Tetragonal K2Na2OI2 from first principles

This crystal was derived from Rb2Na2OBr2 (I4/mmm; itself made from Na4OBr2 by substitution) by replacing Rb by K, then replacing Br by I.

The geometry is from PBEsol (Quantum ESPRESSO, 45 Ry cutoff) under symmetry constraints. Single-point runs followed with the hybrid HSE06@PBE (GPAW). Values from the machine-learned potential SevenNet-l3i5 follow a separate relaxation.

Computing times, on virtual CPUs of a shared server
Method | k-points | One run
PBEsol (Quantum ESPRESSO) | 5×5×5 | 2.5 min on 2 CPUs
r2SCAN (VASP) | 5×5×5 | not given
HSE06@PBE (GPAW) | 3×3×3 | not given
SevenNet-l3i5 | n/a | under 1 s on 1 CPU
One run is the wall time to compute the 7-atom cell from scratch, at fixed geometry with those k-points, plus any analysis of its bands, orbitals and charges, which differs between methods.

A machine-learned potential finds that this structure, once disturbed, distorts and gains at least 11 meV per atom. Spin-orbit coupling is left out of the properties listed below, though the crystal holds I. The formation energy's elemental references include the I2 molecule.

The crystal is tetragonal (I4/mmm). Its primitive cell in POSCAR format:
K2Na2OI2
1.0
0 -5.212 0
-5.212 0 0
2.606 -2.606 -7.7551
O Na I K
1 2 2 2
Direct
0 0 0
0.1436 0.8564 0.7127
0.8564 0.1436 0.2873
0.3433 0.6567 0.3133
0.6567 0.3433 0.6867
0.5 0 0
0 0.5 0

Property | Method and value
Band gap (eV) | PBEsol gives 1.42, HSE06@PBE gives 2.99
Formation energy (eV/atom) | PBEsol gives −1.345, SevenNet-l3i5 gives −1.331
Volume per atom (Å³) | PBEsol gives 30.10, SevenNet-l3i5 gives 32.39
Bulk modulus (GPa) | SevenNet-l3i5 gives 17
Harmonic-mean electron mass (m_e) | PBEsol gives 0.307

In PBEsol the gap is direct; the valence edge is mainly O p.

At 0 K, PBEsol in the program VASP finds no imaginary vibration at the zone centre, though SevenNet-l3i5 finds it unstable, with imaginary vibration in a supercell of 56 atoms (down to 39i cm⁻¹).